Tetragonal Ti5V3N2 from first principles

Ti5V3N2 was built from Ti4N (Pm-3m) by replacing 37.5% of the Ti by V in an ordered pattern.

How was it computed?
We optimised the atoms and lattice with plane-wave PBEsol, keeping the symmetry. For comparison we relaxed it with the hybrid HSE06 and the machine-learned potential PET-OMAD-S.

Computing times, on virtual CPUs of a shared AMD EPYC server
Method | k-points | One run
PBEsol | 8×8×8 | 90 s on 1 CPU
r2SCAN | 8×8×8 | 29 s on 1 CPU
HSE06 | 8×8×8 | 61 s on 8 CPUs
HISS | 8×8×8 | 69 s on 8 CPUs
PET-OMAD-S | n/a | under 1 s on 1 CPU
One run is the wall time to compute the 10-atom cell from scratch, at fixed geometry with those k-points, plus any analysis of its bands, orbitals and charges, which differs between methods.

A machine-learned potential finds that this structure, once disturbed, distorts and gains at least 19 meV per atom. HSE06 tends to make a metal's bands too wide and its moments too large, so a GGA is often nearer to measurement. The density of states is a broadened average over interpolated bands, and can be 20% or more from the value at the Fermi level itself.

What does the calculation predict?
Property | PBEsol | HSE06 | PET-OMAD-S
Formation energy (eV/atom) | −0.728 | −0.744 | −0.739
Volume per atom (Å³) | 13.16 | 13.26 | 13.13
Bulk modulus (GPa) | 196 | 205 | 189
Density of states within 0.4 eV of E_F (states/eV per atom) | 0.84 | 0.44 | n/a
Shear modulus (GPa) | 97 | 120 | 75
Debye temperature from elasticity (K) | 602 | 668 | 530

It has no band gap in PBEsol, and the states at the Fermi level are mainly V d and Ti d. It has none in HSE06 or HISS either.

What is known of its stability?
At 0 K, PBEsol finds it unstable, with imaginary vibration at the zone centre (down to 71i cm⁻¹), though the hybrid HISS in a DFT program finds no imaginary vibration at the zone centre.

Where are the atoms?
data_Ti5V3N2
_symmetry_space_group_name_H-M 'I4/mmm'
_symmetry_Int_Tables_number 139
_cell_length_a 5.751
_cell_length_b 5.751
_cell_length_c 7.957
_cell_angle_alpha 90
_cell_angle_beta 90
_cell_angle_gamma 90
loop_
_atom_site_label
_atom_site_fract_x
_atom_site_fract_y
_atom_site_fract_z
N1 0 0 0.2532
V1 0 0.5 0
V2 0 0 0.5
Ti1 0 0 0
Ti2 0.25 0.25 0.25